Relaxed structures: TiMoSi2

The outermost plane of Ti on both faces of a (100) film of TiMoSi2 was replaced by Zr, Hf or Ta. The film has 16 atoms in its cell. They relaxed, at the in-plane lattice that an earlier step gave it.

A (100) film of TiMoSi2, about 8 Å thick (on the ordered crystal's own axes), relaxed in PBE (GPAW):
16
Lattice="6.0638 0 0 0 4.8539 0 0 0 18.9456" pbc="T T F"
Si 4.017 3.07 6.465
Si 1.464 4.096 6.494
Ti 0.437 1.752 6.635
Mo 3.554 0.621 6.955
Ti 5.558 4.26 8.441
Si 1.706 0.693 8.499
Si 4.893 1.867 8.522
Mo 2.55 3.056 8.694
Mo 3.514 0.629 10.251
Si 4.357 3.12 10.446
Si 1.17 4.293 10.423
Ti 0.505 1.834 10.504
Mo 2.51 3.048 11.991
Ti 5.627 4.179 12.311
Si 2.047 0.644 12.481
Si 4.6 1.669 12.452

A (100) film of TiMoSi2, about 8 Å thick (on the ordered crystal's own axes), with Zr for the outermost Ti, relaxed in PBE (GPAW):
16
Lattice="6.0638 0 0 0 4.8539 0 0 0 18.9968" pbc="T T F"
Zr 0.375 1.701 6.424
Si 3.928 3.086 6.473
Si 1.526 4.079 6.515
Mo 3.549 0.644 6.993
Ti 5.559 4.25 8.413
Si 1.671 0.726 8.526
Si 4.919 1.868 8.563
Mo 2.553 3.062 8.736
Mo 3.511 0.635 10.261
Si 1.145 4.295 10.434
Si 4.393 3.153 10.471
Ti 0.505 1.823 10.584
Mo 2.515 3.071 12.003
Si 2.136 0.659 12.524
Si 4.538 1.652 12.482
Zr 5.689 4.128 12.573

A (100) film of TiMoSi2, about 8 Å thick (on the ordered crystal's own axes), with Hf for the outermost Ti, relaxed in PBE (GPAW):
16
Lattice="6.0638 0 0 0 4.8539 0 0 0 18.9968" pbc="T T F"
Hf 0.381 1.7 6.476
Si 3.961 3.091 6.468
Si 1.521 4.077 6.487
Mo 3.56 0.641 6.985
Ti 5.56 4.259 8.432
Si 1.692 0.712 8.525
Si 4.904 1.874 8.567
Mo 2.553 3.061 8.722
Mo 3.511 0.634 10.275
Si 1.16 4.301 10.43
Si 4.372 3.139 10.472
Ti 0.503 1.832 10.564
Mo 2.503 3.068 12.012
Si 2.102 0.664 12.528
Si 4.542 1.65 12.51
Hf 5.683 4.127 12.521

A (100) film of TiMoSi2, about 8 Å thick (on the ordered crystal's own axes), with Ta for the outermost Ti, relaxed in PBE (GPAW):
16
Lattice="6.0638 0 0 0 4.8539 0 0 0 18.9968" pbc="T T F"
Si 1.443 4.096 6.434
Si 4.113 3.098 6.465
Ta 0.434 1.748 6.736
Mo 3.541 0.616 6.967
Si 1.749 0.677 8.543
Ti 5.581 4.254 8.475
Si 4.834 1.862 8.562
Mo 2.54 3.064 8.675
Mo 3.524 0.637 10.322
Si 1.23 4.288 10.435
Ti 0.482 1.827 10.522
Si 4.315 3.104 10.454
Mo 2.523 3.043 12.03
Ta 5.63 4.175 12.261
Si 1.951 0.672 12.532
Si 4.621 1.669 12.563
